Relaxed structures: RbZn4As3

One point defect at a time was put into RbZn4As3: As-on-Zn antisite; Zn-on-As antisite (4-fold site); Rb vacancy. The perfect cell has 32 atoms. Its lattice was held, and the atoms relaxed.

RbZn4As3 (P4/mmm), relaxed in r2SCAN (VASP):
{"group": "P4/mmm", "cell": {"a": 4.149, "c": 10.414}, "sites": [["As", "1a", 0, 0, 0], ["As", "2h", 0.5, 0.5, 0.2898], ["Rb", "1b", 0, 0, 0.5], ["Zn", "4i", 0, 0.5, 0.1578]]}

A neutral As-on-Zn antisite in RbZn4As3 (P4/mmm), 32-atom cell, relaxed in r2SCAN (VASP):
32
Lattice="0 8.297 0 -8.297 0 0 4.1485 4.1485 10.414" pbc="T T T"
Zn -4.149 2.074 1.449
Zn -6.197 4.187 1.642
Zn -2.1 4.187 1.642
Zn -6.197 8.258 1.642
Zn -2.1 8.258 1.642
Zn -4.149 6.223 1.669
Zn 0 6.223 1.697
As 0 2.074 1.78
As -6.079 2.074 3.054
As -2.218 2.074 3.054
As -6.217 6.223 3.064
As -2.08 6.223 3.064
Rb 0 4.167 5.203
Rb 0 8.279 5.203
Rb -4.149 4.198 5.274
Rb -4.149 8.248 5.274
As -2.067 10.371 7.329
As 2.067 10.371 7.329
As -2.08 6.223 7.427
As 2.08 6.223 7.427
Zn -4.149 10.371 8.712
Zn 0 10.371 8.665
Zn -2.083 4.125 8.758
Zn 2.083 4.125 8.758
Zn -4.149 6.223 8.827
Zn 0 6.223 8.775
Zn -2.083 8.32 8.758
Zn 2.083 8.32 8.758
As 0 8.345 10.391
As -4.149 8.397 10.398
As -4.149 12.345 10.398
As 0 12.397 10.391

A neutral As-on-Zn antisite in RbZn4As3 (P4/mmm), 32-atom cell, relaxed in PBEsol (GPAW):
32
Lattice="0 8.2585 0 -8.2585 0 0 4.1292 4.1292 10.2125" pbc="T T T"
As 0 4.283 0.003
As 0 8.105 0.003
Zn -4.129 2.065 1.399
As 0 2.065 1.626
Zn -6.158 4.193 1.618
Zn -2.1 4.193 1.618
Zn -6.158 8.195 1.618
Zn -2.1 8.195 1.618
Zn -4.129 6.194 1.686
Zn 0 6.194 1.743
As -6.061 2.065 2.975
As -2.198 2.065 2.975
As -6.181 6.194 3.096
As -2.077 6.194 3.096
Rb 0 4.14 5.103
Rb 0 8.248 5.103
Rb -4.129 4.173 5.17
Rb -4.129 8.215 5.17
As -2.059 10.323 7.116
As 2.059 10.323 7.116
As -2.067 6.194 7.276
As 2.067 6.194 7.276
Zn -4.129 10.323 8.478
Zn 0 10.323 8.473
Zn -2.077 4.093 8.585
Zn 2.077 4.093 8.585
Zn -2.077 8.295 8.585
Zn 2.077 8.295 8.585
Zn -4.129 6.194 8.679
Zn 0 6.194 8.656
As 0 8.346 10.186
As 0 12.301 10.186

A neutral Zn-on-As antisite (4-fold site) in RbZn4As3 (P4/mmm), 32-atom cell, relaxed in r2SCAN (VASP):
{"group": "I4mm", "cell": {"a": 8.297, "c": 20.828}, "sites": [["As", "2a", 0, 0, 0.1086], ["As", "2a", 0, 0, 0.5982], ["As", "2a", 0, 0, 0.896], ["As", "4b", 0, 0.5, 0.1059], ["As", "4b", 0, 0.5, 0.3963], ["As", "8c", 0.2469, 0.2469, 0.7501], ["Rb", "8c", 0.244, 0.244, 0.0009], ["Zn", "2a", 0, 0, 0.3851], ["Zn", "8d", 0, 0.2461, 0.6684], ["Zn", "8d", 0, 0.2494, 0.8295], ["Zn", "8d", 0, 0.2517, 0.1737], ["Zn", "8d", 0, 0.2553, 0.3293]]}

A neutral Zn-on-As antisite (4-fold site) in RbZn4As3 (P4/mmm), 32-atom cell, relaxed in PBEsol (GPAW):
{"group": "I4mm", "cell": {"a": 8.258, "c": 20.425}, "sites": [["As", "2a", 0, 0, 0.106], ["As", "2a", 0, 0, 0.5954], ["As", "2a", 0, 0, 0.8981], ["As", "4b", 0, 0.5, 0.1033], ["As", "4b", 0, 0.5, 0.3982], ["As", "8c", 0.2473, 0.2473, 0.7501], ["Rb", "8c", 0.2442, 0.2442, 0.0005], ["Zn", "2a", 0, 0, 0.3909], ["Zn", "8d", 0, 0.2463, 0.6678], ["Zn", "8d", 0, 0.2498, 0.8301], ["Zn", "8d", 0, 0.2518, 0.1729], ["Zn", "8d", 0, 0.253, 0.3302]]}

A neutral Rb vacancy in RbZn4As3 (P4/mmm), 32-atom cell, relaxed in r2SCAN (VASP):
{"group": "I4/mmm", "cell": {"a": 8.297, "c": 20.828}, "sites": [["As", "4d", 0, 0.5, 0.25], ["As", "4e", 0, 0, 0.2461], ["As", "16m", 0.2466, 0.2466, 0.3948], ["Rb", "2b", 0, 0, 0.5], ["Rb", "4c", 0, 0.5, 0], ["Zn", "16n", 0, 0.2475, 0.3265], ["Zn", "16n", 0, 0.251, 0.1679]]}

A neutral Rb vacancy in RbZn4As3 (P4/mmm), 32-atom cell, relaxed in PBEsol (GPAW):
{"group": "I4/mmm", "cell": {"a": 8.258, "c": 20.425}, "sites": [["As", "4d", 0, 0.5, 0.25], ["As", "4e", 0, 0, 0.2462], ["As", "16m", 0.247, 0.247, 0.3971], ["Rb", "2b", 0, 0, 0.5], ["Rb", "4c", 0, 0.5, 0], ["Zn", "16n", 0, 0.2471, 0.3272], ["Zn", "16n", 0, 0.251, 0.1679]]}
